Relaxed structures: Pb4Se3Te

In Pb4Se3Te, every Pb atom was replaced by Cd, Sn or Ba. Each began in the structure of Pb4Se3Te, and the atoms and the lattice relaxed within its symmetry.

Pb4Se3Te (Pmmm), relaxed in r2SCAN:
{"group": "Pmmm", "cell": {"a": 4.43, "b": 6.286, "c": 8.865}, "sites": [["Pb", "1a", 0, 0, 0], ["Pb", "1c", 0, 0, 0.5], ["Pb", "2t", 0.5, 0.5, 0.2374], ["Se", "1e", 0, 0.5, 0], ["Se", "2s", 0.5, 0, 0.2482], ["Te", "1g", 0, 0.5, 0.5]]}

Cd4Se3Te (Pmmm), unstable to distortion according to a learned potential, relaxed in r2SCAN:
{"group": "Pmmm", "cell": {"a": 4.08, "b": 5.801, "c": 8.211}, "sites": [["Cd", "1a", 0, 0, 0], ["Cd", "1c", 0, 0, 0.5], ["Cd", "2t", 0.5, 0.5, 0.234], ["Se", "1e", 0, 0.5, 0], ["Se", "2s", 0.5, 0, 0.244], ["Te", "1g", 0, 0.5, 0.5]]}

Cd4Se3Te (Pmmm), unstable to distortion according to a learned potential, relaxed in PBEsol:
{"group": "Pmmm", "cell": {"a": 4.012, "b": 5.753, "c": 8.139}, "sites": [["Cd", "1a", 0, 0, 0], ["Cd", "1c", 0, 0, 0.5], ["Cd", "2t", 0.5, 0.5, 0.2336], ["Se", "1e", 0, 0.5, 0], ["Se", "2s", 0.5, 0, 0.2447], ["Te", "1g", 0, 0.5, 0.5]]}

Sn4Se3Te (Pmmm), relaxed in r2SCAN:
{"group": "Pmmm", "cell": {"a": 4.318, "b": 6.123, "c": 8.631}, "sites": [["Se", "1e", 0, 0.5, 0], ["Se", "2s", 0.5, 0, 0.2489], ["Sn", "1a", 0, 0, 0], ["Sn", "1c", 0, 0, 0.5], ["Sn", "2t", 0.5, 0.5, 0.2374], ["Te", "1g", 0, 0.5, 0.5]]}

Sn4Se3Te (Pmmm), relaxed in PBEsol:
{"group": "Pmmm", "cell": {"a": 4.267, "b": 6.05, "c": 8.53}, "sites": [["Se", "1e", 0, 0.5, 0], ["Se", "2s", 0.5, 0, 0.2493], ["Sn", "1a", 0, 0, 0], ["Sn", "1c", 0, 0, 0.5], ["Sn", "2t", 0.5, 0.5, 0.2371], ["Te", "1g", 0, 0.5, 0.5]]}

Ba4Se3Te (Pmmm), held on the lattice of Pb4Se3Te, relaxed in r2SCAN:
{"group": "Pmmm", "cell": {"a": 4.426, "b": 6.298, "c": 8.857}, "sites": [["Ba", "1a", 0, 0, 0], ["Ba", "1c", 0, 0, 0.5], ["Ba", "2t", 0.5, 0.5, 0.2373], ["Se", "1e", 0, 0.5, 0], ["Se", "2s", 0.5, 0, 0.2487], ["Te", "1g", 0, 0.5, 0.5]]}

Ba4Se3Te (Pmmm), held on the lattice of Pb4Se3Te, relaxed in PBEsol:
{"group": "Pmmm", "cell": {"a": 4.368, "b": 6.216, "c": 8.739}, "sites": [["Ba", "1a", 0, 0, 0], ["Ba", "1c", 0, 0, 0.5], ["Ba", "2t", 0.5, 0.5, 0.2374], ["Se", "1e", 0, 0.5, 0], ["Se", "2s", 0.5, 0, 0.2492], ["Te", "1g", 0, 0.5, 0.5]]}
